Relaxed structures: TaNbN2

The Nb and Ta atoms of TaNbN2 were arranged in different patterns on the sites that they share. All patterns used one cell of 12 atoms with 6 of these sites, and the atoms and the lattice relaxed.

TaNbN2 (Imm2), Imm2 order with 58% unlike pairs, relaxed in PBE (VASP):
{"group": "Imm2", "cell": {"a": 5.783, "b": 8.867, "c": 5.119}, "sites": [["N", "4c", 0.2473, 0, 0.0834], ["N", "8e", 0.2491, 0.1667, 0.5833], ["Nb", "2b", 0, 0.5, 0.9156], ["Nb", "4d", 0, 0.3339, 0.4165], ["Ta", "2a", 0, 0, 0.4178], ["Ta", "4d", 0, 0.1672, 0.9168]]}

TaNbN2 (Imm2), Imm2 order with 75% unlike pairs, relaxed in PBE (VASP):
{"group": "Imm2", "cell": {"a": 2.956, "b": 5.782, "c": 5.119}, "sites": [["N", "4d", 0, 0.251, 0.0834], ["Nb", "2b", 0, 0.5, 0.4176], ["Ta", "2a", 0, 0, 0.4159]]}

TaNbN2 (Cm), relaxed in PBE (VASP):
{"group": "Cm", "cell": {"a": 10.241, "b": 5.782, "c": 5.12, "beta": 120.0}, "sites": [["N", "4b", 0.1668, 0.249, 0.7476], ["N", "4b", 0.3336, 0.2509, 0.4209], ["N", "4b", 0.497, 0.2509, 0.0812], ["Nb", "2a", 0.1655, 0.5, 0.0825], ["Nb", "2a", 0.166, 0, 0.084], ["Nb", "2a", 0.4991, 0, 0.4165], ["Ta", "2a", 0.3321, 0.5, 0.7501], ["Ta", "2a", 0.3327, 0, 0.7497], ["Ta", "2a", 0.4991, 0.5, 0.4167]]}
